Computed properties of NiSeBr (C2/m)

NiSeBr was built from PdSBr (C2/m) by replacing S by Se, then replacing Pd by Ni.

VASP relaxed the cell in r2SCAN+rVV10, with PBE PAW potentials (Ni, Se, Br), a 450 eV cutoff, Gaussian smearing of 0.02 eV. That geometry also served for the hybrid HSE06 (VASP) and the hybrid TPSSh (VASP). A copy was also relaxed with rev-vdW-DF2 (VASP).

Computing times, on virtual CPUs of a shared Intel Xeon server
Method | k-points | One run
r2SCAN+rVV10 (VASP) | 8×8×8 | 4.3 min on 6 CPUs
rev-vdW-DF2 (VASP) | 8×8×8 | 3.6 min on 1 CPU
TPSSh (VASP) | 4×4×4 | 5.5 min on 16 CPUs
HSE06 (VASP) | 4×4×4 | 6 min on 16 CPUs
One run is the wall time to compute the 6-atom cell from scratch, at fixed geometry with those k-points, plus any analysis of its bands, orbitals and charges, which differs between methods.

The cell's proportions changed by 50% as it relaxed. The properties listed below are for a state with no moment on Ni. The formation energy's elemental references include the Br2 molecule. TPSSh is a global hybrid on the meta-GGA TPSS.

Method | Band gap (eV) | Formation energy (eV/atom) | Volume per atom (Å³)
r2SCAN+rVV10 | 0.12 | −0.451 | 23.84
HSE06 | 0.80 | n/a | n/a
rev-vdW-DF2 | 0.00 | −0.390 | 23.95
TPSSh | 0.64 | n/a | n/a

The crystal is monoclinic, C2/m (No. 12), with a = 11.116 Å, b = 3.370 Å, c = 8.710 Å, β = 118.7°. Its sites are Se 4i (0.4023, 0, 0.050); Br 4i (0.1883, 0, 0.642); Ni 4i (0.2150, 0, 0.145). Ni has 2 Br at 2.35 and 3 Se at 2.30 to 2.58 Å.